Crystal record: In4SeS (P3m1)

In4SeS was built from Bi4SeS (P3m1; itself made from Bi2Se by substitution) by replacing Bi by In.

Method
Structure relaxed by rev-vdW-DF2 in the program VASP.

Computing times, on virtual CPUs of a shared server
Method | k-points | One run
rev-vdW-DF2 (VASP) | 9×9×2 | 3 min on 12 CPUs
r2SCAN+rVV10 (VASP) | 9×9×2 | 26 min on 6 CPUs
One run is the wall time to compute the 12-atom cell from scratch, at fixed geometry with those k-points, plus any analysis of its bands, orbitals and charges, which differs between methods.

The density of states is a broadened average over interpolated bands, and can be 20% or more from the value at the Fermi level itself. The formation energy's elemental references include the S8 molecule.

Structure
data_In4SeS
_symmetry_space_group_name_H-M 'P3m1'
_symmetry_Int_Tables_number 156
_cell_length_a 3.99
_cell_length_b 3.99
_cell_length_c 23.024
_cell_angle_alpha 90
_cell_angle_beta 90
_cell_angle_gamma 120
loop_
_atom_site_label
_atom_site_fract_x
_atom_site_fract_y
_atom_site_fract_z
S1 0.3333 0.6667 0.7917
S2 0 0 0.6161
Se1 0.6667 0.3333 0.2067
Se2 0 0 0.3886
In1 0.3333 0.6667 0.553
In2 0.6667 0.3333 0.4586
In3 0.3333 0.6667 0.2987
In4 0.6667 0.3333 0.7028
In5 0.3333 0.6667 0.0426
In6 0.6667 0.3333 0.9498
In7 0 0 0.1373
In8 0 0 0.8541

Properties
Property | rev-vdW-DF2
Formation energy (eV/atom) | −0.346
Volume per atom (Å³) | 26.45
Density of states within 0.4 eV of E_F (states/eV per atom) | 0.29

It has no band gap in rev-vdW-DF2, and the states at the Fermi level are mainly In p and In s. Local-orbital LDA in the program CP2K disagrees on the volume per atom, giving 24.31 Å³.